Relaxed structures: GaScO3

A uniaxial stress strained GaScO3 along [11-20]. Positive strain is tensile. The atoms and the rest of the lattice relaxed, so that the only stress is the imposed one.

GaScO3 (R-3), -1.5% uniaxial strain along [11-20], relaxed in PBEsol (VASP):
{"group": "P-1", "cell": {"a": 5.087, "b": 5.174, "c": 5.476, "alpha": 62.18, "beta": 62.7, "gamma": 60.57}, "sites": [["Ga", "2i", 0.3546, 0.35, 0.9437], ["O", "2i", 0.0569, 0.4545, 0.7562], ["O", "2i", 0.2675, 0.9443, 0.2419], ["O", "2i", 0.4515, 0.7321, 0.7586], ["Sc", "2i", 0.1408, 0.1438, 0.5767]]}

GaScO3 (R-3), -0.75% uniaxial strain along [11-20], relaxed in PBEsol (VASP):
{"group": "P-1", "cell": {"a": 5.126, "b": 5.169, "c": 5.482, "alpha": 62.06, "beta": 62.32, "gamma": 60.28}, "sites": [["Ga", "2i", 0.3535, 0.3512, 0.9432], ["O", "2i", 0.0568, 0.454, 0.7568], ["O", "2i", 0.2675, 0.9439, 0.2422], ["O", "2i", 0.4526, 0.7323, 0.7581], ["Sc", "2i", 0.1409, 0.1424, 0.5769]]}

GaScO3 (R-3), +0.75% uniaxial strain along [11-20], relaxed in PBEsol (VASP):
{"group": "P-1", "cell": {"a": 5.161, "b": 5.161, "c": 5.479, "alpha": 61.91, "beta": 62.11, "gamma": 60.55}, "sites": [["Ga", "2i", 0.3529, 0.3514, 0.9421], ["O", "2i", 0.0562, 0.4543, 0.7569], ["O", "2i", 0.2675, 0.9436, 0.2419], ["O", "2i", 0.4534, 0.7324, 0.7572], ["Sc", "2i", 0.142, 0.1412, 0.5772]]}

GaScO3 (R-3), +1.5% uniaxial strain along [11-20], relaxed in PBEsol (VASP):
{"group": "P-1", "cell": {"a": 5.157, "b": 5.158, "c": 5.47, "alpha": 61.88, "beta": 62.29, "gamma": 61.08}, "sites": [["Ga", "2i", 0.3534, 0.3504, 0.9415], ["O", "2i", 0.056, 0.4551, 0.7562], ["O", "2i", 0.2673, 0.9439, 0.2412], ["O", "2i", 0.4534, 0.7322, 0.757], ["Sc", "2i", 0.143, 0.1414, 0.5773]]}

GaScO3 (R-3), +1.5% uniaxial strain along [11-20], other dimensions held, relaxed in PBEsol (VASP):
{"group": "P-1", "cell": {"a": 5.184, "b": 5.184, "c": 5.488, "alpha": 62.05, "beta": 62.05, "gamma": 60.74}, "sites": [["Ga", "2i", 0.3516, 0.353, 0.9415], ["O", "2i", 0.0561, 0.733, 0.7584], ["O", "2i", 0.2673, 0.547, 0.2427], ["O", "2i", 0.4549, 0.056, 0.7564], ["Sc", "2i", 0.1412, 0.1425, 0.5769]]}
